SrAgBr6 (P-1)

The starting structure is a calculated one from the Alexandria database (agm003762865).

PBEsol: plane-wave DFT (our DFT code), gave the structure
HSE06: hybrid DFT (our DFT code), relaxed for itself
PET-OMAD-S: machine-learned potential, relaxed for itself

Computing times, on virtual CPUs of a shared AMD EPYC server
Method | k-points | One run
PBEsol (our DFT code) | 8×5×5 | 90 s on 1 CPU
r2SCAN (Quantum ESPRESSO) | 8×5×5 | not given
HSE06 (our DFT code) | 7×4×4 | 1.8 min on 4 CPUs
PET-OMAD-S | n/a | under 1 s on 1 CPU
One run is the wall time to compute the 8-atom cell from scratch, at fixed geometry with those k-points, plus any analysis of its bands, orbitals and charges, which differs between methods.

The formation energy's elemental references include the Br2 molecule. HSE06 tends to make a metal's bands too wide and its moments too large, so a GGA is often nearer to measurement. The density of states is a broadened average over interpolated bands, and can be 20% or more from the value at the Fermi level itself.

data_SrAgBr6
_symmetry_space_group_name_H-M 'P-1'
_symmetry_Int_Tables_number 2
_cell_length_a 4.662
_cell_length_b 7.552
_cell_length_c 7.86
_cell_angle_alpha 95.9
_cell_angle_beta 92.54
_cell_angle_gamma 92.47
loop_
_atom_site_label
_atom_site_fract_x
_atom_site_fract_y
_atom_site_fract_z
Br1 0.9969 0.3106 0.1639
Br2 0.4023 0.1115 0.8109
Br3 0.4499 0.3788 0.5893
Sr1 0.5 0.5 0
Ag1 0 0 0

Property | PBEsol | HSE06 | PET-OMAD-S
Formation energy (eV/atom) | −1.031 | −0.983 | −1.007
Volume per atom (Å³) | 34.34 | 38.09 | 34.16
Bulk modulus (GPa) | 11 | n/a | 12
Density of states within 0.4 eV of E_F (states/eV per atom) | 0.33 | 0.30 | n/a
Shear modulus (GPa) | 5 | n/a | 6
Debye temperature from elasticity (K) | 117 | n/a | 120

It has no band gap in PBEsol, and the states at the Fermi level are mainly Br p and Ag d. It has none in HSE06 either. Local-orbital LDA in the program SIESTA disagrees on the volume per atom, giving 29.53 Å³. The hybrid HSE06 in the program VASP has no result, as it failed a test of convergence.

At 0 K, PBEsol finds no imaginary vibration at the zone centre.